Crystal record: Fe2CoPtNi4 (Pmmm)

The starting structure is that of Ni3Fe (Pm-3m), with 1/6 of the Ni replaced by Co and 1/6 of the Ni replaced by Pt in one ordered arrangement.

Method
We optimised the atoms and lattice with plane-wave PBEsol in VASP, keeping the symmetry. We then ran LAK (VASP) on the result. For comparison we relaxed it with the machine-learned potential PET-OMat-S.

Computing times, on virtual CPUs of a shared server
Method | k-points | One run
PBEsol (VASP) | 10×10×5 | 2.1 min on 4 CPUs
LAK (VASP) | 10×10×5 | 5.2 min on 12 CPUs
PET-OMat-S | n/a | under 1 s on 1 CPU
One run is the wall time to compute the 8-atom cell from scratch, at fixed geometry with those k-points, plus any analysis of its bands, orbitals and charges, which differs between methods.

The density of states is a broadened average over interpolated bands, and can be 20% or more from the value at the Fermi level itself. Bulk Fe2CoPtNi4 was computed with parallel spins. At its relaxed geometry under PBEsol, one antiparallel start ends about 30 meV per magnetic atom higher, and no other order was tried. The k-mesh alone can make changes of about 3% in the density of states, so its trend here is hardly resolved.

Structure
The crystal is orthorhombic (Pmmm). Its primitive cell in POSCAR format:
Fe2CoPtNi4
1.0
0 3.5943 0
-3.559 0 0
0 0 7.0386
Fe Co Ni Pt
2 1 4 1
Direct
0 0 0.7364
0 0 0.2636
0 0.5 0.5
0.5 0 0.5
0.5 0.5 0.7399
0 0.5 0
0.5 0.5 0.2601
0.5 0 0

Properties
Property | Method and value
Formation energy (eV/atom) | PBEsol gives −0.108, PET-OMat-S gives −0.121
Spin moment per atom (μB) | PBEsol gives 1.28, LAK gives 1.42
Volume per atom (Å³) | PBEsol gives 11.25, PET-OMat-S gives 11.71
Bulk modulus (GPa) | PET-OMat-S gives 180
Density of states at E_F (states/eV per atom) | PBEsol gives 0.65, LAK gives 0.32

It has no band gap in PBEsol.

Stability
At 0 K, PET-OMat-S finds no imaginary vibration in a supercell of 32 atoms.